Relaxed structures: Nb4AsP3

Biaxial strain was applied to Nb4AsP3 in the (001) plane. Positive strain is tensile. Indices refer to the conventional cell of the ordered crystal (Pmm2). On the tetragonal axes of the simpler crystal in which P and As aren't told apart, (001) is of the type {001}. The atoms and the rest of the lattice relaxed, so that the only stress is the imposed one.

Nb4AsP3 (Pmm2), -2% biaxial strain in the (001) plane, relaxed in r2SCAN (VASP):
{"group": "Pmm2", "cell": {"a": 3.29, "b": 3.307, "c": 11.757}, "sites": [["As", "1c", 0.5, 0, 0.166], ["Nb", "1a", 0, 0, 0.5031], ["Nb", "1b", 0, 0.5, 0.2579], ["Nb", "1c", 0.5, 0, 0.7488], ["Nb", "1d", 0.5, 0.5, 0.9944], ["P", "1a", 0, 0, 0.9126], ["P", "1b", 0, 0.5, 0.6663], ["P", "1d", 0.5, 0.5, 0.4204]]}

Nb4AsP3 (Pmm2), -2% biaxial strain in the (001) plane, relaxed in PBEsol (VASP):
{"group": "Pmm2", "cell": {"a": 3.271, "b": 3.29, "c": 11.613}, "sites": [["As", "1c", 0.5, 0, 0.166], ["Nb", "1a", 0, 0, 0.503], ["Nb", "1b", 0, 0.5, 0.258], ["Nb", "1c", 0.5, 0, 0.7485], ["Nb", "1d", 0.5, 0.5, 0.994], ["P", "1a", 0, 0, 0.9126], ["P", "1b", 0, 0.5, 0.6665], ["P", "1d", 0.5, 0.5, 0.4208]]}

Nb4AsP3 (Pmm2), -1% biaxial strain in the (001) plane, relaxed in r2SCAN (VASP):
{"group": "Pmm2", "cell": {"a": 3.323, "b": 3.34, "c": 11.642}, "sites": [["As", "1c", 0.5, 0, 0.1666], ["Nb", "1a", 0, 0, 0.5026], ["Nb", "1b", 0, 0.5, 0.2573], ["Nb", "1c", 0.5, 0, 0.7484], ["Nb", "1d", 0.5, 0.5, 0.994], ["P", "1a", 0, 0, 0.9131], ["P", "1b", 0, 0.5, 0.6667], ["P", "1d", 0.5, 0.5, 0.4207]]}

Nb4AsP3 (Pmm2), -1% biaxial strain in the (001) plane, relaxed in PBEsol (VASP):
{"group": "Pmm2", "cell": {"a": 3.304, "b": 3.323, "c": 11.491}, "sites": [["As", "1c", 0.5, 0, 0.1667], ["Nb", "1a", 0, 0, 0.5025], ["Nb", "1b", 0, 0.5, 0.2573], ["Nb", "1c", 0.5, 0, 0.748], ["Nb", "1d", 0.5, 0.5, 0.9937], ["P", "1a", 0, 0, 0.9133], ["P", "1b", 0, 0.5, 0.6669], ["P", "1d", 0.5, 0.5, 0.4212]]}

Nb4AsP3 (Pmm2), +1% biaxial strain in the (001) plane, relaxed in r2SCAN (VASP):
{"group": "Pmm2", "cell": {"a": 3.391, "b": 3.408, "c": 11.434}, "sites": [["As", "1c", 0.5, 0, 0.1677], ["Nb", "1a", 0, 0, 0.5018], ["Nb", "1b", 0, 0.5, 0.2563], ["Nb", "1c", 0.5, 0, 0.7478], ["Nb", "1d", 0.5, 0.5, 0.9934], ["P", "1a", 0, 0, 0.9141], ["P", "1b", 0, 0.5, 0.6673], ["P", "1d", 0.5, 0.5, 0.4212]]}

Nb4AsP3 (Pmm2), +1% biaxial strain in the (001) plane, relaxed in PBEsol (VASP):
{"group": "Pmm2", "cell": {"a": 3.371, "b": 3.39, "c": 11.276}, "sites": [["As", "1c", 0.5, 0, 0.1679], ["Nb", "1a", 0, 0, 0.5014], ["Nb", "1b", 0, 0.5, 0.256], ["Nb", "1c", 0.5, 0, 0.7474], ["Nb", "1d", 0.5, 0.5, 0.9929], ["P", "1a", 0, 0, 0.9144], ["P", "1b", 0, 0.5, 0.6678], ["P", "1d", 0.5, 0.5, 0.4217]]}

Nb4AsP3 (Pmm2), +2% biaxial strain in the (001) plane, relaxed in r2SCAN (VASP):
{"group": "Pmm2", "cell": {"a": 3.424, "b": 3.442, "c": 11.34}, "sites": [["As", "1c", 0.5, 0, 0.1682], ["Nb", "1a", 0, 0, 0.5014], ["Nb", "1b", 0, 0.5, 0.2558], ["Nb", "1c", 0.5, 0, 0.7476], ["Nb", "1d", 0.5, 0.5, 0.9931], ["P", "1a", 0, 0, 0.9145], ["P", "1b", 0, 0.5, 0.6676], ["P", "1d", 0.5, 0.5, 0.4213]]}

Nb4AsP3 (Pmm2), +2% biaxial strain in the (001) plane, relaxed in PBEsol (VASP):
{"group": "Pmm2", "cell": {"a": 3.404, "b": 3.424, "c": 11.178}, "sites": [["As", "1c", 0.5, 0, 0.1685], ["Nb", "1a", 0, 0, 0.5008], ["Nb", "1b", 0, 0.5, 0.2553], ["Nb", "1c", 0.5, 0, 0.7472], ["Nb", "1d", 0.5, 0.5, 0.9926], ["P", "1a", 0, 0, 0.915], ["P", "1b", 0, 0.5, 0.6681], ["P", "1d", 0.5, 0.5, 0.4219]]}

Nb4AsP3 (Pmm2), +2% biaxial strain in the (001) plane, other dimensions held, relaxed in r2SCAN (VASP):
{"group": "Pmm2", "cell": {"a": 3.424, "b": 3.442, "c": 11.534}, "sites": [["As", "1c", 0.5, 0, 0.1678], ["Nb", "1a", 0, 0, 0.5019], ["Nb", "1b", 0, 0.5, 0.2565], ["Nb", "1c", 0.5, 0, 0.7478], ["Nb", "1d", 0.5, 0.5, 0.9933], ["P", "1a", 0, 0, 0.914], ["P", "1b", 0, 0.5, 0.6672], ["P", "1d", 0.5, 0.5, 0.421]]}

Nb4AsP3 (Pmm2), +2% biaxial strain in the (001) plane, other dimensions held, relaxed in PBEsol (VASP):
{"group": "Pmm2", "cell": {"a": 3.404, "b": 3.424, "c": 11.379}, "sites": [["As", "1c", 0.5, 0, 0.168], ["Nb", "1a", 0, 0, 0.5015], ["Nb", "1b", 0, 0.5, 0.2561], ["Nb", "1c", 0.5, 0, 0.7475], ["Nb", "1d", 0.5, 0.5, 0.9928], ["P", "1a", 0, 0, 0.9143], ["P", "1b", 0, 0.5, 0.6676], ["P", "1d", 0.5, 0.5, 0.4216]]}
